Relaxed structures from a DFT study of As on O's site in Y2O3 (Ia-3)

They can include metastable forms and reference structures, such as a clean host or a free molecule. Learned potentials proposed many of the starting structures, and made any amorphous part.

A periodic cell (AsO47Y32, charge -1), relaxed in r2SCAN:
80
Lattice="0 0 -10.6087 0 10.6087 0 10.6087 0 0" pbc="T T T"
Y 7.902 2.297 -10.564
Y 2.644 3.015 -10.574
Y 5.296 5.303 -10.604
Y 10.583 5.377 -10.55
Y 7.931 7.625 -10.59
Y 0.004 10.6 -10.587
O 3.826 1.375 -9.598
O 1.484 6.716 -9.59
O 9.129 9.215 -9.591
O 6.774 3.924 -9.527
O 4.291 9.06 -9.293
O 6.657 1.016 -9.152
O 9.557 1.504 -9.238
O 1.002 3.826 -9.236
O 6.356 6.754 -9.211
O 3.932 4.254 -9.108
O 9.214 6.364 -9.065
O 1.4 9.522 -9.148
Y 5.338 2.644 -8.319
Y 0.012 7.933 -8.302
Y 2.326 5.355 -7.995
Y 3.057 10.55 -8.013
Y 8.251 10.574 -8.003
Y 7.646 5.259 -7.91
Y 0.031 2.61 -7.578
Y 5.309 7.919 -7.623
O 1.432 0.971 -7.013
O 4.404 1.371 -6.776
O 3.952 6.329 -6.796
O 9.496 9.032 -6.76
O 6.673 9.509 -6.818
O 9.278 4.224 -6.711
O 1.047 6.788 -6.659
O 6.383 3.761 -6.648
O 9.031 1.287 -6.464
O 1.646 3.968 -6.503
O 6.814 6.649 -6.356
O 3.822 9.183 -6.36
Y 2.886 2.404 -5.536
Y 0.016 10.462 -5.502
Y 5.354 5.291 -5.289
Y 2.665 7.577 -5.303
Y 7.97 8.252 -5.314
Y 5.333 10.551 -5.304
Y 8.058 2.935 -5.217
Y 0.096 5.126 -5.181
O 3.882 3.93 -4.298
O 9.163 6.681 -4.275
O 1.51 9.225 -4.292
O 6.816 1.344 -4.248
As 0.718 2 -4.201
O 3.957 1.031 -3.873
O 4.274 6.774 -3.919
O 6.374 9.073 -3.924
O 9.245 9.533 -3.879
O 6.657 4.261 -3.778
O 1.409 6.337 -3.784
O 9.39 3.967 -3.724
Y 5.314 2.63 -3.01
Y 0.01 7.96 -3.023
Y 2.277 0.069 -2.707
Y 2.993 5.243 -2.656
Y 7.672 10.602 -2.67
Y 8.241 5.397 -2.629
Y 5.276 7.964 -2.316
Y 10.475 2.803 -1.951
O 6.62 6.395 -1.457
O 3.9 9.591 -1.544
O 9.169 1.043 -1.387
O 6.34 1.484 -1.392
O 4.259 3.786 -1.377
O 1.374 4.366 -1.37
O 9.545 6.87 -1.361
O 1.04 9.158 -1.419
O 3.79 6.666 -1.052
O 6.796 9.238 -1.055
O 1.462 1.414 -0.998
O 8.97 4.059 -0.887
Y 5.287 0.001 -0.057
Y 2.636 8.308 -0.059

A periodic cell (AsO47Y32, charge +1), relaxed in r2SCAN:
80
Lattice="0 0 -10.6087 0 10.6087 0 10.6087 0 0" pbc="T T T"
Y 7.92 2.273 -10.559
Y 2.695 3.011 -10.574
Y 7.957 7.599 -10.607
Y 0.002 10.557 -10.572
Y 0.006 5.353 -10.544
O 3.806 1.369 -9.557
O 1.485 6.725 -9.579
O 9.145 9.187 -9.6
O 6.804 3.913 -9.541
O 9.594 1.478 -9.244
O 1.035 3.795 -9.247
O 6.359 6.777 -9.233
O 4.26 9.107 -9.236
O 6.652 1.016 -9.145
O 3.967 4.263 -9.135
O 9.229 6.346 -9.081
O 1.383 9.568 -9.076
Y 5.332 2.648 -8.319
Y 0.001 7.932 -8.3
Y 2.391 5.371 -8.025
Y 8.218 10.527 -8.029
Y 7.634 5.281 -7.938
Y 3.012 10.589 -7.942
Y 0.022 2.623 -7.573
Y 5.31 7.938 -7.626
O 3.959 6.36 -6.772
O 6.653 9.519 -6.78
O 1.419 1.02 -6.664
O 4.346 1.458 -6.721
O 6.356 3.779 -6.662
O 9.262 4.239 -6.747
O 1.067 6.819 -6.666
O 9.488 9.02 -6.714
O 8.94 1.258 -6.526
O 1.703 4.011 -6.542
O 6.812 6.656 -6.36
O 3.812 9.221 -6.345
Y 2.864 2.471 -5.471
Y 10.481 10.45 -5.435
Y 7.955 2.903 -5.337
Y 0.116 5.278 -5.336
Y 5.364 5.325 -5.277
Y 2.682 7.622 -5.29
Y 7.923 8.231 -5.285
Y 5.304 10.569 -5.293
As 0.231 2.423 -4.47
O 6.775 1.347 -4.25
O 3.895 3.965 -4.26
O 9.153 6.605 -4.272
O 1.468 9.31 -4.271
O 3.824 1.098 -3.861
O 4.279 6.803 -3.909
O 6.344 9.095 -3.91
O 6.753 4.224 -3.809
O 1.407 6.356 -3.811
O 9.213 9.506 -3.832
O 9.621 3.724 -3.748
Y 5.322 2.647 -2.994
Y 0.007 7.935 -2.996
Y 3.004 5.295 -2.637
Y 8.305 5.311 -2.619
Y 2.341 10.574 -2.625
Y 7.631 10.598 -2.644
Y 5.314 7.944 -2.295
Y 10.57 2.701 -1.873
O 6.699 6.338 -1.514
O 3.914 9.573 -1.529
O 9.201 1.006 -1.403
O 6.337 1.477 -1.382
O 4.278 3.805 -1.384
O 1.402 4.325 -1.393
O 9.568 6.806 -1.375
O 1.064 9.102 -1.382
O 1.525 1.36 -1.059
O 3.828 6.68 -1.025
O 6.793 9.222 -1.031
O 9.056 3.977 -0.923
Y 5.337 5.292 -0.012
Y 2.66 8.297 -0.002
Y 5.288 10.604 -0.015

A periodic cell (AsO47Y32, charge +3), relaxed in r2SCAN:
80
Lattice="0 0 -10.6087 0 10.6087 0 10.6087 0 0" pbc="T T T"
Y 5.333 0.004 -10.565
Y 0.026 5.355 -10.559
Y 7.964 7.615 -10.607
Y 0.11 10.517 -10.578
Y 2.785 8.196 -10.513
O 3.805 1.386 -9.605
O 6.847 3.926 -9.585
O 9.17 9.24 -9.622
O 1.527 6.666 -9.521
O 9.613 1.471 -9.34
O 1.069 3.808 -9.25
O 6.351 6.798 -9.232
O 4.317 9.167 -9.185
O 6.714 1.081 -9.147
O 3.945 4.261 -9.136
O 9.24 6.353 -9.111
O 1.389 9.589 -9.057
Y 5.343 2.689 -8.339
Y 0.018 7.915 -8.326
Y 3.032 0.017 -7.985
Y 7.626 5.313 -7.961
Y 8.279 10.607 -8.038
Y 2.344 5.304 -7.948
Y 10.603 2.694 -7.658
Y 5.316 7.954 -7.618
O 9.237 4.259 -6.803
O 3.941 6.362 -6.789
O 6.672 9.591 -6.821
O 1.429 1.118 -6.744
O 4.299 1.535 -6.736
O 6.361 3.821 -6.692
O 1.066 6.838 -6.682
O 9.517 9.055 -6.744
O 9.144 1.343 -6.42
O 1.484 3.948 -6.353
O 6.825 6.701 -6.351
O 3.783 9.257 -6.354
Y 0.032 10.491 -5.64
Y 2.812 2.414 -5.458
Y 5.277 0.003 -5.367
Y 10.606 5.368 -5.352
Y 7.965 2.981 -5.327
Y 5.343 5.336 -5.312
Y 2.678 7.623 -5.319
Y 7.909 8.293 -5.344
O 6.687 1.411 -4.306
O 3.834 3.974 -4.292
O 1.439 9.316 -4.259
O 9.145 6.778 -4.237
O 9.635 3.843 -3.956
O 6.308 9.124 -3.963
O 3.763 1.106 -3.87
O 4.281 6.827 -3.934
O 9.146 9.779 -3.88
O 6.719 4.266 -3.827
O 1.397 6.366 -3.815
Y 5.272 2.712 -3.024
As 10.3 0.192 -2.851
Y 0.096 7.888 -2.912
Y 7.317 0.028 -2.683
Y 3.043 5.356 -2.658
Y 8.299 5.36 -2.682
Y 2.476 10.458 -2.56
Y 0.004 2.944 -2.256
Y 5.349 7.909 -2.303
O 9.147 1.132 -1.744
O 1.415 4.363 -1.473
O 6.724 6.34 -1.496
O 4.044 9.545 -1.471
O 6.314 1.528 -1.385
O 4.262 3.831 -1.4
O 9.581 6.805 -1.367
O 1.295 8.881 -1.263
O 1.459 1.397 -1.232
O 9.145 3.955 -1.047
O 3.889 6.668 -1.041
O 6.815 9.238 -1.043
Y 7.947 2.345 -0.007
Y 2.683 3.016 -0.018
Y 5.344 5.292 -0.011

A periodic cell (AsO47Y32, atomic moments summing to 0.7 μB), relaxed in r2SCAN:
80
Lattice="0 0 -10.6087 0 10.6087 0 10.6087 0 0" pbc="T T T"
Y 7.899 2.284 -10.556
Y 2.676 3.019 -10.566
Y 7.94 7.613 -10.596
Y 10.606 10.577 -10.57
Y 10.601 5.377 -10.537
O 3.823 1.374 -9.581
O 1.489 6.723 -9.578
O 9.133 9.202 -9.589
O 6.785 3.919 -9.528
O 4.282 9.075 -9.277
O 9.569 1.494 -9.236
O 1.019 3.813 -9.237
O 6.36 6.763 -9.219
O 6.651 1.015 -9.145
O 3.95 4.262 -9.115
O 9.222 6.359 -9.067
O 1.394 9.535 -9.121
Y 5.336 2.649 -8.31
Y 0.009 7.932 -8.294
Y 2.355 5.363 -8.002
Y 3.043 10.563 -7.991
Y 8.234 10.555 -8.01
Y 7.642 5.267 -7.918
Y 0.032 2.611 -7.575
Y 5.31 7.925 -7.624
O 1.434 0.974 -6.895
O 3.955 6.342 -6.781
O 6.661 9.517 -6.797
O 4.375 1.412 -6.748
O 9.277 4.226 -6.725
O 1.054 6.799 -6.653
O 9.491 9.028 -6.738
O 6.381 3.766 -6.647
O 8.997 1.275 -6.483
O 1.666 3.985 -6.513
O 6.813 6.652 -6.356
O 3.818 9.198 -6.356
Y 2.862 2.424 -5.51
Y 10.566 10.455 -5.485
Y 8.027 2.92 -5.259
Y 5.361 5.303 -5.283
Y 2.676 7.601 -5.294
Y 7.946 8.245 -5.298
Y 5.314 10.558 -5.297
Y 0.105 5.197 -5.247
As 0.488 2.189 -4.294
O 3.881 3.941 -4.287
O 9.156 6.647 -4.271
O 1.494 9.281 -4.283
O 6.789 1.345 -4.249
O 3.869 1.067 -3.876
O 4.279 6.786 -3.914
O 6.359 9.086 -3.916
O 9.234 9.524 -3.863
O 6.704 4.243 -3.788
O 1.41 6.355 -3.791
O 9.506 3.862 -3.734
Y 5.312 2.639 -3.007
Y 0.006 7.951 -3.01
Y 2.293 0.031 -2.657
Y 7.655 10.603 -2.658
Y 2.998 5.269 -2.647
Y 8.279 5.347 -2.623
Y 5.294 7.955 -2.306
Y 10.517 2.76 -1.859
O 6.661 6.368 -1.486
O 3.894 9.595 -1.548
O 9.178 1.022 -1.379
O 6.335 1.483 -1.391
O 4.27 3.796 -1.38
O 1.394 4.357 -1.365
O 9.558 6.843 -1.364
O 1.046 9.139 -1.402
O 1.49 1.393 -1.017
O 3.81 6.675 -1.04
O 6.793 9.231 -1.045
O 9.003 4.03 -0.884
Y 5.288 -0.001 -0.041
Y 5.319 5.301 -0.002
Y 2.646 8.303 -0.035

A periodic cell (AsO47Y32, charge +2, atomic moments summing to 0.7 μB), relaxed in r2SCAN:
80
Lattice="0 0 -10.6087 0 10.6087 0 10.6087 0 0" pbc="T T T"
Y 7.919 2.271 -10.555
Y 2.692 3.002 -10.602
Y 0.007 5.34 -10.565
Y 2.67 8.292 -10.599
Y 0.001 10.55 -10.567
O 3.806 1.366 -9.572
O 6.803 3.915 -9.559
O 1.478 6.718 -9.595
O 9.117 9.21 -9.569
O 1.045 3.794 -9.265
O 9.588 1.473 -9.2
O 3.957 4.26 -9.157
O 6.356 6.786 -9.241
O 4.262 9.115 -9.228
O 6.678 1.015 -9.118
O 9.228 6.339 -9.101
O 1.378 9.573 -9.067
Y 5.32 2.652 -8.353
Y 10.605 7.926 -8.326
Y 7.62 5.297 -7.964
Y 2.401 5.376 -8.043
Y 3.018 10.585 -7.953
Y 8.264 10.563 -7.978
Y 0.045 2.658 -7.6
Y 5.323 7.954 -7.627
O 9.239 4.231 -6.764
O 3.962 6.37 -6.79
O 6.676 9.543 -6.768
O 4.362 1.463 -6.733
O 6.312 3.801 -6.691
O 1.061 6.838 -6.685
O 9.503 9.011 -6.713
O 1.428 1.041 -6.631
O 1.709 4.03 -6.536
O 9.075 1.284 -6.357
O 6.813 6.663 -6.362
O 3.811 9.225 -6.348
Y 2.901 2.46 -5.502
Y 7.84 2.944 -5.37
Y 0.088 5.339 -5.394
Y 10.566 10.341 -5.428
Y 5.338 5.346 -5.288
Y 2.692 7.61 -5.302
Y 7.92 8.233 -5.279
Y 5.296 10.559 -5.289
As 0.176 2.435 -4.595
O 6.753 1.356 -4.26
O 3.879 3.967 -4.259
O 9.147 6.591 -4.269
O 1.505 9.268 -4.243
O 3.795 1.111 -3.865
O 4.275 6.81 -3.914
O 6.348 9.098 -3.91
O 9.599 3.629 -3.8
O 6.744 4.228 -3.829
O 1.393 6.332 -3.835
O 9.242 9.5 -3.828
Y 5.305 2.648 -2.985
Y 0.012 7.911 -2.975
Y 7.63 10.595 -2.653
Y 3.003 5.307 -2.641
Y 8.287 5.31 -2.618
Y 2.367 10.54 -2.603
Y 5.319 7.942 -2.296
Y 10.549 2.669 -1.907
O 6.702 6.335 -1.52
O 3.933 9.567 -1.509
O 9.203 0.998 -1.397
O 6.342 1.476 -1.38
O 4.271 3.812 -1.391
O 1.383 4.29 -1.445
O 9.559 6.791 -1.377
O 1.064 9.09 -1.364
O 1.512 1.349 -1.089
O 9.067 3.953 -0.956
O 3.826 6.683 -1.03
O 6.802 9.224 -1.044
Y 5.331 5.297 -0.019
Y 7.953 7.608 0
Y 5.312 10.594 -0.001

A periodic cell (AsO47Y32, charge +5), relaxed in r2SCAN:
80
Lattice="0 0 -10.6087 0 10.6087 0 10.6087 0 0" pbc="T T T"
Y 5.317 0.009 -10.556
Y 7.895 2.362 -10.589
Y 0.008 5.327 -10.537
Y 2.802 8.223 -10.483
Y 0.069 0.118 -10.358
O 3.787 1.372 -9.605
O 6.834 3.937 -9.589
O 1.508 6.698 -9.572
O 9.17 9.309 -9.57
O 9.529 1.568 -9.246
O 1.07 3.791 -9.248
O 6.375 6.814 -9.248
O 4.291 9.106 -9.209
O 1.431 9.567 -9.151
O 6.681 1.065 -9.137
O 3.947 4.278 -9.144
O 9.239 6.381 -9.119
Y 5.335 2.703 -8.34
Y 0.005 7.92 -8.329
Y 3.056 0.007 -7.972
Y 8.239 0.013 -7.969
Y 2.348 5.322 -7.974
Y 7.632 5.313 -7.97
Y 0.009 2.707 -7.613
Y 5.326 7.929 -7.622
O 4.329 1.509 -6.757
O 9.24 4.249 -6.811
O 3.948 6.352 -6.796
O 6.68 9.561 -6.804
O 1.452 1.083 -6.741
O 6.367 3.815 -6.699
O 1.066 6.838 -6.698
O 9.531 9.05 -6.703
O 1.514 3.948 -6.379
O 6.83 6.695 -6.362
O 3.802 9.251 -6.355
O 9.192 1.31 -6.339
Y 0.086 10.446 -5.639
Y 2.869 2.451 -5.512
Y 0.018 5.316 -5.388
Y 5.311 10.606 -5.378
Y 7.97 2.97 -5.332
Y 5.357 5.329 -5.319
Y 2.701 7.608 -5.332
Y 7.891 8.258 -5.349
O 6.735 1.384 -4.285
O 3.866 3.965 -4.296
O 9.128 6.714 -4.264
O 1.476 9.315 -4.212
O 9.677 3.771 -3.967
O 3.816 1.147 -3.909
O 1.426 6.301 -3.861
O 4.29 6.817 -3.935
O 6.332 9.118 -3.948
O 6.745 4.257 -3.837
O 9.258 9.662 -3.668
Y 5.322 2.73 -3.023
Y 0.032 7.715 -3.043
As 10.377 0.114 -2.778
Y 3.069 5.331 -2.668
Y 8.286 5.31 -2.663
Y 7.339 10.606 -2.658
Y 2.574 10.587 -2.65
Y 5.334 7.893 -2.301
Y 0.046 2.96 -2.233
O 0.496 9.53 -1.672
O 9.268 0.921 -1.646
O 1.42 4.385 -1.465
O 6.737 6.354 -1.504
O 6.33 1.499 -1.382
O 4.289 3.834 -1.403
O 9.626 6.779 -1.379
O 3.879 9.499 -1.441
O 1.488 1.429 -1.274
O 9.146 3.898 -1.056
O 3.854 6.689 -1.03
O 6.744 9.233 -1.035
Y 2.71 3.035 -0.014
Y 5.347 5.314 -0.01
Y 7.979 7.649 -0.005

A periodic cell (AsO47Y32, charge +4, atomic moments summing to 0.7 μB), relaxed in r2SCAN:
80
Lattice="0 0 -10.6087 0 10.6087 0 10.6087 0 0" pbc="T T T"
Y 7.918 2.354 -10.594
Y 7.964 7.621 -10.606
Y 2.721 8.248 -10.555
Y 5.328 10.604 -10.559
Y 0.013 5.352 -10.542
Y 0.102 10.594 -10.481
O 3.796 1.38 -9.615
O 6.833 3.933 -9.589
O 1.51 6.692 -9.55
O 9.163 9.264 -9.609
O 9.578 1.51 -9.306
O 1.064 3.809 -9.25
O 6.357 6.803 -9.236
O 4.276 9.134 -9.215
O 6.696 1.077 -9.138
O 3.938 4.269 -9.139
O 9.232 6.358 -9.11
O 1.385 9.595 -9.042
Y 5.333 2.698 -8.341
Y 0.004 7.911 -8.33
Y 3.049 0.014 -7.983
Y 2.341 5.321 -7.965
Y 7.62 5.311 -7.964
Y 8.256 10.607 -8.015
Y 0.004 2.699 -7.642
Y 5.304 7.944 -7.633
O 9.236 4.251 -6.806
O 3.938 6.358 -6.79
O 6.666 9.575 -6.82
O 1.448 1.114 -6.744
O 4.32 1.521 -6.745
O 6.363 3.813 -6.696
O 1.062 6.842 -6.688
O 9.5 9.035 -6.736
O 9.171 1.313 -6.382
O 1.493 3.957 -6.364
O 6.819 6.696 -6.359
O 3.787 9.255 -6.354
Y 0.075 10.441 -5.703
Y 2.847 2.44 -5.49
Y 0 5.352 -5.365
Y 7.891 8.262 -5.352
Y 5.288 10.605 -5.367
Y 7.967 2.973 -5.33
Y 5.346 5.329 -5.318
Y 2.691 7.615 -5.327
O 6.713 1.392 -4.293
O 3.85 3.972 -4.289
O 9.142 6.761 -4.239
O 1.44 9.327 -4.248
O 9.651 3.815 -3.956
O 6.332 9.117 -3.956
O 3.775 1.128 -3.89
O 4.288 6.825 -3.937
O 6.73 4.258 -3.836
O 1.409 6.344 -3.83
O 9.232 9.708 -3.74
Y 5.294 2.717 -3.021
As 10.341 0.24 -2.91
Y 0.088 7.815 -2.945
Y 7.325 0.007 -2.667
Y 8.286 5.344 -2.676
Y 3.06 5.354 -2.662
Y 2.517 10.502 -2.588
Y 5.341 7.903 -2.3
Y 0.032 2.991 -2.231
O 9.235 0.981 -1.703
O 1.421 4.398 -1.462
O 6.718 6.342 -1.498
O 4.007 9.539 -1.469
O 6.337 1.513 -1.383
O 4.271 3.837 -1.4
O 9.584 6.785 -1.371
O 1.455 1.424 -1.273
O 1.123 9.06 -1.311
O 9.14 3.926 -1.049
O 3.854 6.697 -1.038
O 6.794 9.231 -1.037
Y 2.692 3.029 -0.013
Y 5.329 5.317 -0.005

A periodic cell (AsO47Y32, charge +4, atomic moments summing to 0.7 μB), relaxed in r2SCAN:
80
Lattice="0 0 -10.6087 0 10.6087 0 10.6087 0 0" pbc="T T T"
Y 2.71 2.997 -10.591
Y 0.004 5.357 -10.558
Y 7.941 7.612 -10.594
Y 2.698 8.289 -10.601
O 3.817 1.364 -9.58
O 6.812 3.911 -9.59
O 1.539 6.692 -9.567
O 9.14 9.209 -9.59
O 9.572 1.465 -9.271
O 6.344 6.779 -9.236
O 4.266 9.114 -9.221
O 6.702 1.016 -9.149
O 1.098 3.834 -9.1
O 3.942 4.263 -9.125
O 9.242 6.338 -9.083
O 1.377 9.594 -9.083
Y 5.35 2.643 -8.377
Y 0.01 7.946 -8.355
Y 2.383 5.396 -8.051
Y 7.6 5.296 -7.983
Y 8.243 10.531 -8.02
Y 3.031 10.577 -7.974
Y 10.523 2.603 -7.719
Y 5.306 7.926 -7.624
O 4.431 1.409 -6.763
O 9.224 4.206 -6.773
O 3.935 6.319 -6.766
O 6.68 9.521 -6.799
O 6.294 3.799 -6.695
O 1.079 6.761 -6.723
O 9.541 8.979 -6.717
O 1.426 1.157 -6.626
O 9.066 1.273 -6.409
O 6.828 6.662 -6.36
O 3.803 9.21 -6.35
O 1.222 3.734 -5.755
Y 10.578 10.352 -5.482
Y 3.076 2.328 -5.439
Y 7.808 2.926 -5.398
Y 10.471 5.577 -5.385
Y 5.364 5.357 -5.271
Y 2.685 7.608 -5.288
Y 7.898 8.274 -5.29
Y 5.336 10.508 -5.3
As 0.285 2.566 -4.789
O 6.759 1.345 -4.27
O 3.896 3.952 -4.283
O 1.502 9.31 -4.254
O 9.047 6.68 -4.185
O 3.842 1.077 -3.863
O 9.754 3.678 -3.94
O 4.25 6.801 -3.912
O 6.355 9.084 -3.91
O 9.264 9.579 -3.868
O 6.791 4.208 -3.822
O 1.319 6.378 -3.84
Y 5.343 2.658 -2.962
Y 10.607 7.976 -2.939
Y 2.978 5.313 -2.656
Y 7.626 10.589 -2.658
Y 8.265 5.337 -2.576
Y 2.411 10.513 -2.589
Y 5.323 7.928 -2.297
Y 10.587 2.71 -1.968
O 9.244 1.034 -1.487
O 6.696 6.328 -1.498
O 3.955 9.546 -1.499
O 6.35 1.467 -1.392
O 4.254 3.81 -1.394
O 1.386 4.291 -1.393
O 1.093 9.098 -1.362
O 9.573 6.799 -1.341
O 1.519 1.372 -1.14
O 9.118 3.945 -0.991
O 3.813 6.67 -1.047
O 6.813 9.216 -1.048
Y 7.914 2.273 -0.005
Y 5.31 5.3 -0.016
Y 0.008 10.552 -0.01
Y 5.329 10.583 -0.003

A periodic cell (AsO47Y32, charge +3), relaxed in r2SCAN:
80
Lattice="0 0 -10.6087 0 10.6087 0 10.6087 0 0" pbc="T T T"
Y 2.711 3.001 -10.564
Y 7.956 7.599 -10.597
Y 2.694 8.281 -10.6
Y 0.012 5.346 -10.533
O 3.819 1.364 -9.564
O 6.819 3.91 -9.579
O 9.178 9.187 -9.627
O 1.556 6.675 -9.538
O 9.584 1.466 -9.292
O 6.683 1.018 -9.176
O 6.349 6.776 -9.232
O 4.267 9.109 -9.225
O 1.083 3.81 -9.082
O 3.947 4.263 -9.097
O 9.248 6.342 -9.073
O 1.392 9.586 -9.091
Y 5.362 2.637 -8.353
Y 0.023 7.951 -8.344
Y 8.203 10.494 -8.069
Y 7.608 5.292 -7.967
Y 2.357 5.354 -7.999
Y 3.027 10.581 -7.958
Y 10.501 2.576 -7.646
Y 5.289 7.911 -7.622
O 9.223 4.238 -6.764
O 6.659 9.493 -6.81
O 4.409 1.422 -6.744
O 6.332 3.784 -6.677
O 3.929 6.307 -6.747
O 1.089 6.777 -6.705
O 9.539 8.983 -6.718
O 1.429 1.112 -6.644
O 8.913 1.212 -6.543
O 6.822 6.657 -6.355
O 3.81 9.211 -6.343
O 1.264 3.765 -5.839
Y 10.507 10.435 -5.488
Y 3.038 2.331 -5.399
Y 7.896 2.898 -5.389
Y 10.49 5.569 -5.367
Y 5.38 5.334 -5.263
Y 2.683 7.624 -5.274
Y 7.9 8.276 -5.297
Y 5.352 10.527 -5.308
As 0.301 2.606 -4.756
O 6.787 1.342 -4.257
O 3.913 3.946 -4.266
O 1.473 9.341 -4.27
O 9.054 6.699 -4.188
O 9.792 3.793 -3.869
O 4.261 6.795 -3.906
O 6.354 9.088 -3.91
O 9.243 9.586 -3.865
O 3.881 1.065 -3.848
O 6.806 4.203 -3.813
O 1.338 6.398 -3.82
Y 5.365 2.659 -2.962
Y 10.607 7.995 -2.953
Y 2.986 5.305 -2.649
Y 8.295 5.328 -2.583
Y 2.404 10.531 -2.604
Y 7.631 10.592 -2.648
Y 5.329 7.926 -2.294
Y 0.023 2.731 -1.978
O 9.264 1.045 -1.505
O 6.704 6.321 -1.495
O 3.947 9.542 -1.508
O 6.361 1.466 -1.388
O 4.267 3.803 -1.379
O 1.411 4.309 -1.358
O 1.101 9.103 -1.371
O 9.592 6.797 -1.34
O 1.546 1.377 -1.123
O 9.13 3.952 -0.978
O 3.824 6.667 -1.042
O 6.813 9.213 -1.036
Y 7.936 2.279 -0.004
Y 5.316 5.293 -0.006
Y 0.025 10.57 -0.008
Y 5.312 10.59 -0.012

A periodic cell (AsO95Y64, charge -1), relaxed in r2SCAN:
160
Lattice="-10.6087 -10.6087 0 -10.6087 0 -10.6087 0 -10.6087 -10.6087" pbc="T T T"
O -12.077 -11.979 -20.216
O -14.889 -14.412 -19.825
O -17.301 -16.963 -19.734
Y -13.623 -15.904 -18.559
Y -12.961 -10.625 -18.618
Y -15.933 -13.246 -18.224
Y -10.564 -8.001 -18.196
O -9.174 -9.644 -17.607
O -16.814 -19.839 -17.38
O -17.279 -14.856 -17.41
O -11.73 -12.186 -17.365
O -14.567 -11.65 -17.412
O -14.886 -17.413 -17.286
O -19.569 -17.257 -17.114
O -12.176 -9.31 -17.072
O -14.422 -14.528 -16.965
Y -18.326 -18.804 -16.138
Y -10.598 -10.75 -16.105
Y -13.262 -18.223 -15.911
Y -15.886 -15.886 -15.905
Y -10.613 -15.899 -15.911
Y -18.572 -13.627 -15.908
Y -13.284 -12.923 -15.918
Y -15.911 -10.608 -15.9
Y -10.506 -5.485 -15.781
O -14.396 -19.857 -14.869
O -17.315 -17.278 -14.896
O -12.109 -14.538 -14.873
O -9.103 -11.982 -14.883
O -14.418 -9.244 -14.839
As -9.887 -8.595 -14.806
O -11.637 -17.408 -14.541
O -16.947 -14.432 -14.524
O -14.872 -12.106 -14.529
O -11.985 -11.683 -14.476
O -6.643 -9.572 -14.468
O -14.508 -16.959 -14.417
O -19.803 -14.883 -14.383
O -9.233 -14.864 -14.415
O -11.831 -6.646 -14.318
Y -15.897 -18.582 -13.615
Y -10.607 -13.241 -13.612
Y -18.218 -15.97 -13.254
Y -12.901 -15.915 -13.261
Y -13.556 -10.604 -13.266
Y -2.983 -10.619 -13.252
Y -8.333 -10.529 -13.294
Y -12.981 -5.213 -13.226
Y -10.602 -18.57 -12.921
Y -15.895 -13.284 -12.915
Y -5.34 -13.23 -12.91
Y -10.743 -7.797 -12.543
O -11.973 -20.18 -12.109
O -9.228 -16.962 -12.114
O -14.52 -14.892 -12.087
O -17.273 -11.677 -12.116
O -6.718 -11.604 -12.122
O -11.645 -14.411 -11.987
O -20.148 -12.111 -11.995
O -9.589 -12.052 -12.001
O -12.055 -9.555 -11.975
O -14.887 -9.128 -11.975
O -4.246 -9.11 -11.993
O -6.343 -6.834 -11.975
O -9.23 -6.235 -11.953
O -11.674 -3.746 -11.952
O -12.1 -17.294 -11.661
O -17.383 -14.574 -11.652
O -14.386 -12.006 -11.663
O -6.836 -14.511 -11.646
O -3.841 -11.96 -11.634
O -9.154 -9.191 -11.572
O -12.238 -6.548 -11.469
Y -7.964 -18.23 -10.607
Y -10.604 -15.921 -10.612
Y -5.331 -15.89 -10.603
Y -13.25 -13.626 -10.589
Y -18.545 -12.95 -10.631
Y -7.987 -12.877 -10.626
Y -21.189 -10.608 -10.608
Y -15.891 -10.642 -10.629
Y -10.627 -10.614 -10.574
Y -5.337 -10.574 -10.624
Y -2.635 -8.303 -10.609
Y -7.955 -7.586 -10.562
Y -5.279 -5.327 -10.593
Y -13.292 -2.962 -10.59
Y -13.324 -8.307 -10.548
Y -10.632 -5.221 -10.532
O -9.14 -14.5 -9.596
O -17.382 -9.249 -9.612
O -12.108 -12.007 -9.531
O -6.802 -9.214 -9.535
O -14.466 -6.668 -9.54
O -3.784 -6.698 -9.534
O -9.095 -3.926 -9.534
O -9.581 -17.407 -9.262
O -16.91 -12.167 -9.263
O -1.033 -9.115 -9.256
O -14.836 -14.469 -9.208
O -6.362 -12.09 -9.242
O -11.667 -9.107 -9.195
O -9.582 -6.777 -9.189
O -9.193 -1.083 -9.154
O -11.973 -14.9 -9.097
O -9.242 -11.656 -9.09
O -14.534 -9.587 -9.107
O -3.945 -9.568 -9.141
O -6.662 -6.348 -9.082
O -12.011 -4.213 -9.069
Y -10.609 -13.289 -8.263
Y -15.906 -7.959 -8.335
Y -5.275 -7.962 -8.266
Y -10.594 -2.646 -8.32
Y -8.289 -15.866 -8.002
Y -18.153 -10.666 -8.01
Y -12.913 -10.623 -7.931
Y -7.618 -10.605 -7.944
Y -2.939 -5.356 -7.9
Y -8.289 -5.306 -7.927
Y -10.616 -7.952 -7.593
Y -5.273 -2.7 -7.606
O -14.507 -11.703 -6.794
O -9.232 -9.559 -6.79
O -11.999 -6.34 -6.794
O -6.664 -4.29 -6.777
O -11.636 -12.098 -6.666
O -6.348 -9.115 -6.667
O -1.313 -6.392 -6.7
O -9.554 -3.792 -6.674
O -9.571 -14.451 -6.647
O -4.201 -6.844 -6.636
O -6.766 -1.423 -6.356
O -6.813 -11.985 -6.338
O -12.101 -9.235 -6.328
O -9.119 -6.676 -6.324
O -3.787 -3.963 -6.33
Y -13.22 -12.953 -5.292
Y -10.602 -10.615 -5.292
Y -7.958 -8.303 -5.292
Y -5.277 -5.344 -5.284
Y -7.933 -3.006 -5.294
Y -5.274 -0.053 -5.3
Y -2.55 -7.67 -5.207
O -9.107 -11.995 -4.262
O -6.811 -6.69 -4.254
O -1.44 -3.922 -4.256
O -9.561 -9.125 -3.921
O -6.337 -3.819 -3.917
O -4.229 -1.526 -3.915
O -11.972 -11.654 -3.801
O -6.685 -9.569 -3.807
O -3.972 -6.342 -3.762
Y -10.595 -13.277 -2.999
Y -5.306 -7.959 -2.979
Y -8.291 -10.623 -2.653
Y -7.613 -5.302 -2.651
O -3.992 -4.192 -1.455
O -6.352 -6.783 -1.37
O -9.102 -9.235 -1.058
